Relaxed structures: ZnP2

Films of ZnP2 with (001) faces were cut to different thicknesses. Each has the bulk's composition, and bare surfaces. The in-plane lattice was held at the bulk's, and all atoms relaxed.

ZnP2 (P41212), relaxed in PBEsol (VASP):
{"group": "P4_12_12", "cell": {"a": 5.027, "c": 18.369}, "sites": [["P", "8b", 0.0065, 0.9805, 0.1241], ["P", "8b", 0.1802, 0.3027, 0.1912], ["Zn", "8b", 0.136, 0.6539, 0.9495]]}

The (001) surface of ZnP2 (P41212), 4.6 Å film, relaxed in PBEsol (VASP):
6
Lattice="5.027 0 0 0 5.027 0 0 0 15.7383" pbc="T T F"
P 3.516 3.963 6.475
Zn 1.953 0.602 6.928
P 2.477 2.646 7.853
P 4.991 4.894 7.886
Zn 4.466 1.911 8.811
P 1.003 3.578 9.263

The (001) surface of ZnP2 (P41212), 9.2 Å film, relaxed in PBEsol (VASP):
12
Lattice="5.027 0 0 0 5.027 0 0 0 20.3312" pbc="T T F"
P 3.641 3.965 6.472
Zn 2.054 0.584 6.916
P 2.657 2.6 7.847
P 0.042 4.946 7.877
P 0.994 3.414 9.085
Zn 4.354 1.722 9.237
Zn 1.722 4.354 11.094
P 3.414 0.994 11.246
P 4.946 0.042 12.454
P 2.6 2.657 12.484
Zn 0.584 2.054 13.415
P 3.965 3.641 13.859

The (001) surface of ZnP2 (P41212), 13.8 Å film, relaxed in PBEsol (VASP):
18
Lattice="5.027 0 0 0 5.027 0 0 0 24.924" pbc="T T F"
P 3.643 4.009 6.47
Zn 2.054 0.626 6.911
P 2.659 2.641 7.842
P 0.045 4.989 7.877
P 0.998 3.455 9.081
Zn 4.355 1.766 9.236
Zn 1.737 4.381 11.092
P 3.421 1.027 11.244
P 4.994 0.134 12.449
P 2.547 2.647 12.475
P 4.119 3.54 13.68
Zn 0.777 1.868 13.832
Zn 3.185 4.279 15.688
P 1.515 0.941 15.842
P 2.469 2.475 17.047
P 4.881 0.128 17.082
Zn 0.46 3.139 18.013
P 3.897 1.495 18.454

The (001) surface of ZnP2 (P41212), 18.4 Å film, relaxed in PBEsol (VASP):
24
Lattice="5.027 0 0 0 5.027 0 0 0 29.5168" pbc="T T F"
P 3.605 3.99 6.469
Zn 2.016 0.606 6.911
P 2.62 2.623 7.841
P 0.006 4.971 7.876
P 0.96 3.438 9.081
Zn 4.316 1.749 9.234
Zn 1.7 4.368 11.089
P 3.383 1.014 11.244
P 4.959 0.122 12.445
P 2.512 2.637 12.474
P 4.085 3.53 13.677
Zn 0.741 1.856 13.829
Zn 3.171 4.286 15.687
P 1.497 0.942 15.84
P 2.39 2.515 17.042
P 4.905 0.068 17.071
P 4.013 1.644 18.273
Zn 0.659 3.327 18.428
Zn 3.278 0.711 20.283
P 1.589 4.067 20.436
P 0.056 5.021 21.641
P 2.404 2.407 21.676
Zn 4.421 3.011 22.606
P 1.037 1.422 23.048
